Relaxed structures: WO3

Biaxial strain was applied to WO3 in the (001) plane. Positive strain is tensile. The atoms and the rest of the lattice relaxed, so that the only stress is the imposed one.

WO3 (P21/c), +1.5% biaxial strain in the (001) plane, relaxed in PBE (VASP):
{"group": "P2_1/c", "cell": {"a": 7.858, "b": 7.666, "c": 7.686, "beta": 90.0}, "sites": [["O", "4e", 0.0009, 0.5025, 0.7508], ["O", "4e", 0.0044, 0.7494, 0.9971], ["O", "4e", 0.246, 0.2465, 0.7479], ["O", "4e", 0.254, 0.7465, 0.2478], ["O", "4e", 0.4956, 0.248, 0.4971], ["O", "4e", 0.4991, 0.0025, 0.2494], ["W", "4e", 0.0266, 0.7344, 0.233], ["W", "4e", 0.4734, 0.2342, 0.733]]}

WO3 (P21/c), +3% biaxial strain in the (001) plane, relaxed in PBE (VASP):
{"group": "P2_1/c", "cell": {"a": 7.974, "b": 7.779, "c": 7.536, "beta": 90.0}, "sites": [["O", "4e", 0.0012, 0.7497, 0.5], ["O", "4e", 0.0021, 0.5092, 0.2497], ["O", "4e", 0.2497, 0.7358, 0.75], ["O", "4e", 0.2503, 0.2359, 0.75], ["O", "4e", 0.498, 0.0092, 0.2502], ["O", "4e", 0.4988, 0.2498, 0], ["W", "4e", 0.0275, 0.2212, 0.75], ["W", "4e", 0.4726, 0.7211, 0.75]]}

WO3 (P21/c), +4.5% biaxial strain in the (001) plane, relaxed in PBE (VASP):
{"group": "Pbca", "cell": {"a": 7.485, "b": 8.09, "c": 7.893}, "sites": [["O", "8c", 0, 0.5063, 0.7501], ["O", "8c", 0.2499, 0.0014, 0.9904], ["O", "8c", 0.25, 0.2454, 0.2323], ["W", "8c", 0.25, 0.0265, 0.2163]]}

WO3 (P21/c), +4.5% biaxial strain in the (001) plane, other dimensions held, relaxed in PBE (VASP):
{"group": "P2_1/c", "cell": {"a": 8.09, "b": 7.893, "c": 7.86, "beta": 90.02}, "sites": [["O", "4e", 0.0021, 0.0004, 0.2511], ["O", "4e", 0.0027, 0.7488, 0.9986], ["O", "4e", 0.2463, 0.7444, 0.7525], ["O", "4e", 0.2537, 0.2444, 0.7525], ["O", "4e", 0.4973, 0.249, 0.9986], ["O", "4e", 0.4979, 0.5004, 0.2512], ["W", "4e", 0.0266, 0.7278, 0.7685], ["W", "4e", 0.4734, 0.2278, 0.7685]]}
